Relaxed structures: CaHfCd6

One point defect at a time was put into CaHfCd6: Cd vacancy (site 1 of 2); Hf vacancy. The perfect cell has 32 atoms. Its lattice was held, and the atoms relaxed.

CaHfCd6 (P4/mmm), relaxed in PBEsol (Quantum ESPRESSO):
{"group": "P4/mmm", "cell": {"a": 6.205, "c": 4.516}, "sites": [["Ca", "1d", 0.5, 0.5, 0.5], ["Cd", "2e", 0, 0.5, 0.5], ["Cd", "4j", 0.2401, 0.2401, 0], ["Hf", "1b", 0, 0, 0.5]]}

A neutral Cd vacancy (site 1 of 2) in CaHfCd6 (P4/mmm), 32-atom cell, relaxed in PBEsol (Quantum ESPRESSO):
{"group": "Immm", "cell": {"a": 9.033, "b": 12.411, "c": 12.411}, "sites": [["Ca", "4g", 0, 0.2297, 0], ["Ca", "4h", 0, 0.2513, 0.5], ["Cd", "2b", 0, 0.5, 0.5], ["Cd", "2c", 0, 0, 0.5], ["Cd", "2d", 0, 0.5, 0], ["Cd", "8l", 0, 0.2483, 0.2485], ["Cd", "16o", 0.2466, 0.3796, 0.1245], ["Cd", "16o", 0.2473, 0.3795, 0.3633], ["Hf", "4i", 0, 0, 0.2528], ["Hf", "4j", 0, 0.5, 0.249]]}

A neutral Hf vacancy in CaHfCd6 (P4/mmm), 32-atom cell, relaxed in PBEsol (Quantum ESPRESSO):
{"group": "I4/mmm", "cell": {"a": 12.411, "c": 9.033}, "sites": [["Ca", "8h", 0.2468, 0.2468, 0.5], ["Cd", "8i", 0, 0.2493, 0], ["Cd", "8j", 0, 0.2504, 0.5], ["Cd", "16k", 0.1203, 0.3797, 0.25], ["Cd", "16m", 0.1184, 0.1184, 0.2446], ["Hf", "2b", 0, 0, 0.5], ["Hf", "4c", 0, 0.5, 0]]}
